Relaxed structures: Sc3GaO6

In Sc3GaO6, one Ga atom in 4 was replaced by Al, Cd or In. All runs used one cell of 40 atoms, in which the atoms and the lattice relaxed.

Sc3GaO6 (Cmc21), relaxed in r2SCAN:
{"group": "Cmc2_1", "cell": {"a": 8.285, "b": 10.42, "c": 5.117}, "sites": [["Ga", "4a", 0, 0.3038, 0.0797], ["O", "4a", 0, 0.2844, 0.7269], ["O", "4a", 0, 0.4625, 0.2453], ["O", "8b", 0.1617, 0.0236, 0.7778], ["O", "8b", 0.1639, 0.2288, 0.2736], ["Sc", "4a", 0, 0.0994, 0.4998], ["Sc", "8b", 0.1929, 0.3967, 0.5572]]}

Sc3GaO6 (Cmc21), relaxed in r2SCAN+D3(BJ)-ATM:
{"group": "Cmc2_1", "cell": {"a": 8.266, "b": 10.389, "c": 5.107}, "sites": [["Ga", "4a", 0, 0.3039, 0.0795], ["O", "4a", 0, 0.284, 0.7267], ["O", "4a", 0, 0.4629, 0.2452], ["O", "8b", 0.1617, 0.0237, 0.7777], ["O", "8b", 0.1641, 0.229, 0.274], ["Sc", "4a", 0, 0.0995, 0.4997], ["Sc", "8b", 0.1927, 0.3967, 0.5572]]}

Al substituting for Ga in Sc3GaO6 (Cmc21), 1 in 4, relaxed in r2SCAN:
40
Lattice="8.2808 0 0 -4.1404 -5.2024 -5.1003 -4.1404 5.2101 -5.1081" pbc="T T T"
O -4.14 -0.383 -8.957
O -6.939 -0.239 -8.786
O -1.341 -0.239 -8.786
Sc 0 1.04 -7.665
Sc -5.727 -1.074 -7.351
Sc -2.553 -1.074 -7.351
Ga -4.14 2.055 -7.253
O 0 2.958 -6.503
O -4.14 -2.219 -6.4
O -4.14 0.406 -6.413
O -1.354 -2.379 -6.262
O 1.354 -2.379 -6.262
O -2.777 2.831 -6.266
O 2.777 2.831 -6.266
O -1.338 0.251 -6.238
O 1.338 0.251 -6.238
Sc 0 -1.029 -5.105
Sc 4.14 4.175 -5.106
Sc -1.604 -4.121 -4.809
Sc 1.604 -4.121 -4.809
Sc -2.542 1.075 -4.815
Sc 2.542 1.075 -4.815
Al 4.14 -2.051 -4.652
Ga 0 3.166 -4.699
O 4.14 2.235 -3.956
O 0 -2.953 -3.948
O 4.14 -0.444 -3.895
O -2.82 -2.809 -3.754
O 2.82 -2.809 -3.754
O -1.338 -0.237 -3.683
O 1.338 -0.237 -3.683
O -1.355 2.389 -3.695
O 1.355 2.389 -3.695
Sc 0 1.05 -2.537
Sc 2.548 -1.073 -2.266
Sc 5.732 -1.073 -2.266
Ga 4.14 2.043 -2.151
O 4.14 0.38 -1.323
O 1.34 0.245 -1.132
O 6.941 0.245 -1.132

Al substituting for Ga in Sc3GaO6 (Cmc21), 1 in 4, relaxed in PBEsol:
40
Lattice="8.2392 0 0 -4.1196 -5.175 -5.0851 -4.1196 5.1838 -5.094" pbc="T T T"
O -4.12 -0.365 -8.922
O -6.905 -0.235 -8.764
O -1.334 -0.235 -8.764
Sc 0 1.032 -7.652
Sc -5.698 -1.065 -7.328
Sc -2.541 -1.065 -7.328
Ga -4.12 2.041 -7.237
O 0 2.937 -6.498
O -4.12 -2.214 -6.397
O -4.12 0.388 -6.385
O -1.356 -2.368 -6.234
O 1.356 -2.368 -6.234
O -1.331 0.249 -6.223
O 1.331 0.249 -6.223
O -2.755 2.815 -6.239
O 2.755 2.815 -6.239
Sc 0 -1.019 -5.099
Sc -4.12 4.157 -5.101
Sc -1.595 -4.103 -4.791
Sc 1.595 -4.103 -4.791
Sc -2.531 1.067 -4.797
Sc 2.531 1.067 -4.797
Ga 0 3.153 -4.691
Al 4.12 -2.035 -4.644
O 4.12 2.232 -3.957
O 0 -2.931 -3.948
O 4.12 -0.424 -3.874
O -2.798 -2.792 -3.735
O 2.798 -2.792 -3.735
O -1.33 -0.233 -3.675
O 1.33 -0.233 -3.675
O -1.357 2.379 -3.677
O 1.357 2.379 -3.677
Sc 0 1.043 -2.538
Sc 2.536 -1.064 -2.256
Sc 5.703 -1.064 -2.256
Ga 4.12 2.03 -2.149
O 4.12 0.363 -1.31
O 1.332 0.242 -1.132
O 6.907 0.242 -1.132

Al substituting for Ga in Sc3GaO6 (Cmc21), 1 in 4, relaxed in r2SCAN+D3(BJ)-ATM:
40
Lattice="8.261 0 0 -4.1305 -5.1866 -5.0905 -4.1305 5.1949 -5.099" pbc="T T T"
O -4.131 -0.377 -8.941
O -6.923 -0.238 -8.77
O -1.338 -0.238 -8.77
Sc 0 1.038 -7.652
Sc -5.712 -1.07 -7.338
Sc -2.549 -1.07 -7.338
Ga -4.131 2.049 -7.241
O 0 2.946 -6.492
O -4.131 -2.216 -6.389
O -4.131 0.401 -6.402
O -2.768 2.82 -6.252
O 2.768 2.82 -6.252
O -1.353 -2.374 -6.248
O 1.353 -2.374 -6.248
O -1.335 0.251 -6.227
O 1.335 0.251 -6.227
Sc 0 -1.026 -5.096
Sc -4.131 4.162 -5.098
Sc -1.599 -4.109 -4.8
Sc 1.599 -4.109 -4.8
Sc -2.538 1.072 -4.805
Sc 2.538 1.072 -4.805
Ga 0 3.157 -4.692
Al 4.131 -2.044 -4.644
O 0 -2.94 -3.941
O 4.131 -0.438 -3.888
O 4.131 2.233 -3.949
O -2.812 -2.798 -3.745
O 2.812 -2.798 -3.745
O -1.335 -0.236 -3.676
O 1.335 -0.236 -3.676
O -1.354 2.385 -3.686
O 1.354 2.385 -3.686
Sc 0 1.048 -2.532
Sc 2.543 -1.07 -2.262
Sc 5.718 -1.07 -2.262
Ga 4.131 2.037 -2.148
O 4.131 0.375 -1.321
O 1.337 0.244 -1.131
O 6.924 0.244 -1.131

Cd substituting for Ga in Sc3GaO6 (Cmc21), 1 in 4, spin-polarized, relaxed in r2SCAN:
40
Lattice="8.2969 0 0 -4.1484 -5.2162 -5.1955 -4.1484 5.1886 -5.1676" pbc="T T T"
O -4.148 -0.382 -9.098
O -6.965 -0.27 -8.942
O -1.332 -0.27 -8.942
Sc 0 1.031 -7.751
Sc -5.766 -1.106 -7.518
Sc -2.531 -1.106 -7.518
Ga -4.148 1.998 -7.344
O -4.148 -2.285 -6.949
O 0 2.964 -6.567
O -4.148 0.337 -6.45
O -1.37 -2.404 -6.348
O 1.37 -2.404 -6.348
O -1.343 0.219 -6.339
O 1.343 0.219 -6.339
O -2.816 2.797 -6.324
O 2.816 2.797 -6.324
Sc 0 -1.044 -5.184
Sc -4.148 4.17 -5.191
Sc -1.597 -4.141 -4.881
Sc 1.597 -4.141 -4.881
Cd 4.148 -2.022 -4.947
Sc -2.533 1.07 -4.892
Sc 2.533 1.07 -4.892
Ga 0 3.179 -4.764
O 0 -2.966 -3.99
O 4.148 2.218 -3.961
O -1.346 -0.267 -3.755
O 1.346 -0.267 -3.755
O -1.381 2.372 -3.842
O 1.381 2.372 -3.842
O 4.148 -0.295 -3.696
O -2.699 -2.867 -3.608
O 2.699 -2.867 -3.608
Sc 0 1.015 -2.636
Sc 2.535 -1.101 -2.283
Sc 5.762 -1.101 -2.283
Ga 4.148 2.023 -2.147
O 1.338 0.253 -1.156
O 6.959 0.253 -1.156
O 4.148 0.407 -1.236

Cd substituting for Ga in Sc3GaO6 (Cmc21), 1 in 4, spin-polarized, relaxed in PBEsol (doubtful):
40
Lattice="8.2182 0 0 -4.1091 -5.1955 -5.1752 -4.1091 5.1746 -5.154" pbc="T T T"
O -4.109 -0.372 -9.047
O -6.898 -0.264 -8.915
O -1.32 -0.264 -8.915
Sc 0 1.031 -7.732
Sc -5.706 -1.089 -7.486
Sc -2.513 -1.089 -7.486
Ga -4.109 2.003 -7.333
O -4.109 -2.283 -6.913
O 0 2.948 -6.56
O -4.109 0.339 -6.439
O -1.364 -2.398 -6.326
O 1.364 -2.398 -6.326
O -1.333 0.22 -6.316
O 1.333 0.22 -6.316
O -2.775 2.792 -6.3
O 2.775 2.792 -6.3
Sc 0 -1.039 -5.187
Sc -4.109 4.156 -5.175
Sc -1.579 -4.132 -4.865
Sc 1.579 -4.132 -4.865
Cd 4.109 -2.019 -4.906
Sc -2.539 1.044 -4.861
Sc 2.539 1.044 -4.861
Ga 0 3.169 -4.753
O 0 -2.938 -3.993
O 4.109 2.28 -3.973
O -1.38 2.361 -3.817
O 1.38 2.361 -3.817
O -1.33 -0.267 -3.748
O 1.33 -0.267 -3.748
O 4.109 -0.235 -3.709
O -2.651 -2.863 -3.576
O 2.651 -2.863 -3.576
Sc 0 1.006 -2.625
Sc 2.527 -1.076 -2.288
Sc 5.691 -1.076 -2.288
Ga 4.109 1.995 -2.162
O 1.329 0.248 -1.161
O 6.89 0.248 -1.161
O 4.109 0.396 -1.201

Cd substituting for Ga in Sc3GaO6 (Cmc21), 1 in 4, spin-polarized, relaxed in r2SCAN+D3(BJ)-ATM:
40
Lattice="8.2843 0 0 -4.1422 -5.1959 -5.1847 -4.1422 5.1698 -5.1582" pbc="T T T"
O -4.142 -0.372 -9.08
O -6.955 -0.269 -8.925
O -1.33 -0.269 -8.925
Sc 0 1.031 -7.739
Sc -5.756 -1.1 -7.503
Sc -2.528 -1.1 -7.503
Ga -4.142 1.991 -7.334
O -4.142 -2.277 -6.937
O 0 2.947 -6.554
O -4.142 0.332 -6.439
O -1.369 -2.396 -6.334
O 1.369 -2.396 -6.334
O -1.341 0.22 -6.327
O 1.341 0.22 -6.327
O -2.812 2.785 -6.309
O 2.812 2.785 -6.309
Sc 0 -1.041 -5.173
Sc -4.142 4.156 -5.183
Sc -1.596 -4.119 -4.867
Sc 1.596 -4.119 -4.867
Cd 4.142 -2.021 -4.939
Sc -2.528 1.068 -4.885
Sc 2.528 1.068 -4.885
Ga 0 3.17 -4.755
O 0 -2.949 -3.986
O 4.142 2.206 -3.952
O -1.381 2.369 -3.834
O 1.381 2.369 -3.834
O -1.345 -0.266 -3.747
O 1.345 -0.266 -3.747
O 4.142 -0.293 -3.692
O -2.694 -2.853 -3.598
O 2.694 -2.853 -3.598
Sc 0 1.011 -2.631
Sc 2.53 -1.1 -2.275
Sc 5.755 -1.1 -2.275
Ga 4.142 2.016 -2.141
O 1.335 0.255 -1.153
O 6.949 0.255 -1.153
O 4.142 0.395 -1.244

In substituting for Ga in Sc3GaO6 (Cmc21), 1 in 4, relaxed in r2SCAN:
40
Lattice="8.2925 0 0 -4.1462 -5.2232 -5.1645 -4.1462 5.2166 -5.1579" pbc="T T T"
O -4.146 -0.394 -9.051
O -6.958 -0.257 -8.905
O -1.335 -0.257 -8.905
Sc 0 1.038 -7.72
Sc -5.774 -1.087 -7.494
Sc -2.519 -1.087 -7.494
Ga -4.146 2.027 -7.32
O -4.146 -2.277 -6.822
O 0 2.988 -6.56
O -4.146 0.362 -6.438
O -1.369 -2.392 -6.321
O 1.369 -2.392 -6.321
O -1.346 0.236 -6.31
O 1.346 0.236 -6.31
O -2.803 2.825 -6.315
O 2.803 2.825 -6.315
Sc 0 -1.045 -5.165
Sc -4.146 4.18 -5.167
Sc -1.582 -4.157 -4.851
Sc 1.582 -4.157 -4.851
In 4.146 -2.018 -4.86
Sc -2.55 1.088 -4.86
Sc 2.55 1.088 -4.86
Ga 0 3.177 -4.754
O 0 -2.982 -3.974
O 4.146 2.283 -3.962
O 4.146 -0.286 -3.769
O -1.368 2.377 -3.802
O 1.368 2.377 -3.802
O -1.346 -0.264 -3.737
O 1.346 -0.264 -3.737
O -2.725 -2.872 -3.648
O 2.725 -2.872 -3.648
Sc 0 1.012 -2.624
Sc 2.534 -1.081 -2.266
Sc 5.758 -1.081 -2.266
Ga 4.146 2.033 -2.154
O 1.338 0.26 -1.15
O 6.954 0.26 -1.15
O 4.146 0.419 -1.237

In substituting for Ga in Sc3GaO6 (Cmc21), 1 in 4, relaxed in PBEsol:
40
Lattice="8.2497 0 0 -4.1249 -5.1964 -5.1487 -4.1249 5.1887 -5.1409" pbc="T T T"
O -4.125 -0.376 -9.016
O -6.923 -0.255 -8.878
O -1.327 -0.255 -8.878
Sc 0 1.027 -7.704
Sc -5.742 -1.076 -7.464
Sc -2.508 -1.076 -7.464
Ga -4.125 2.015 -7.303
O -4.125 -2.271 -6.808
O 0 2.964 -6.552
O -4.125 0.344 -6.415
O -1.37 -2.383 -6.294
O 1.37 -2.383 -6.294
O -1.338 0.232 -6.291
O 1.338 0.232 -6.291
O -2.78 2.809 -6.287
O 2.78 2.809 -6.287
Sc 0 -1.038 -5.157
Sc -4.125 4.161 -5.158
Sc -1.574 -4.138 -4.833
Sc 1.574 -4.138 -4.833
In 4.125 -2.008 -4.845
Sc -2.538 1.077 -4.841
Sc 2.538 1.077 -4.841
Ga 0 3.163 -4.742
O 0 -2.958 -3.977
O 4.125 2.276 -3.964
O 4.125 -0.269 -3.756
O -1.369 2.366 -3.779
O 1.369 2.366 -3.779
O -1.339 -0.263 -3.727
O 1.339 -0.263 -3.727
O -2.702 -2.855 -3.628
O 2.702 -2.855 -3.628
Sc 0 1.002 -2.624
Sc 2.523 -1.07 -2.254
Sc 5.727 -1.07 -2.254
Ga 4.125 2.018 -2.154
O 4.125 0.397 -1.231
O 1.33 0.257 -1.149
O 6.92 0.257 -1.149

In substituting for Ga in Sc3GaO6 (Cmc21), 1 in 4, relaxed in r2SCAN+D3(BJ)-ATM:
40
Lattice="8.2722 0 0 -4.1361 -5.2075 -5.1555 -4.1361 5.2001 -5.1479" pbc="T T T"
O -4.136 -0.389 -9.033
O -6.941 -0.257 -8.889
O -1.331 -0.257 -8.889
Sc 0 1.035 -7.707
Sc -5.758 -1.083 -7.48
Sc -2.514 -1.083 -7.48
Ga -4.136 2.019 -7.307
O -4.136 -2.274 -6.81
O 0 2.974 -6.548
O -4.136 0.355 -6.426
O -1.368 -2.388 -6.308
O 1.368 -2.388 -6.308
O -1.343 0.234 -6.299
O 1.343 0.234 -6.299
O -2.795 2.814 -6.301
O 2.795 2.814 -6.301
Sc 0 -1.043 -5.157
Sc -4.136 4.167 -5.158
In 4.136 -2.011 -4.852
Sc -2.545 1.084 -4.851
Sc 2.545 1.084 -4.851
Sc -1.577 -4.144 -4.842
Sc 1.577 -4.144 -4.842
Ga 0 3.168 -4.746
O 0 -2.968 -3.968
O 4.136 2.28 -3.955
O 4.136 -0.28 -3.762
O -1.367 2.372 -3.793
O 1.367 2.372 -3.793
O -1.343 -0.265 -3.731
O 1.343 -0.265 -3.731
O -2.716 -2.86 -3.64
O 2.716 -2.86 -3.64
Sc 0 1.008 -2.621
Sc 2.53 -1.076 -2.261
Sc 5.742 -1.076 -2.261
Ga 4.136 2.025 -2.151
O 4.136 0.411 -1.235
O 1.335 0.261 -1.149
O 6.937 0.261 -1.149
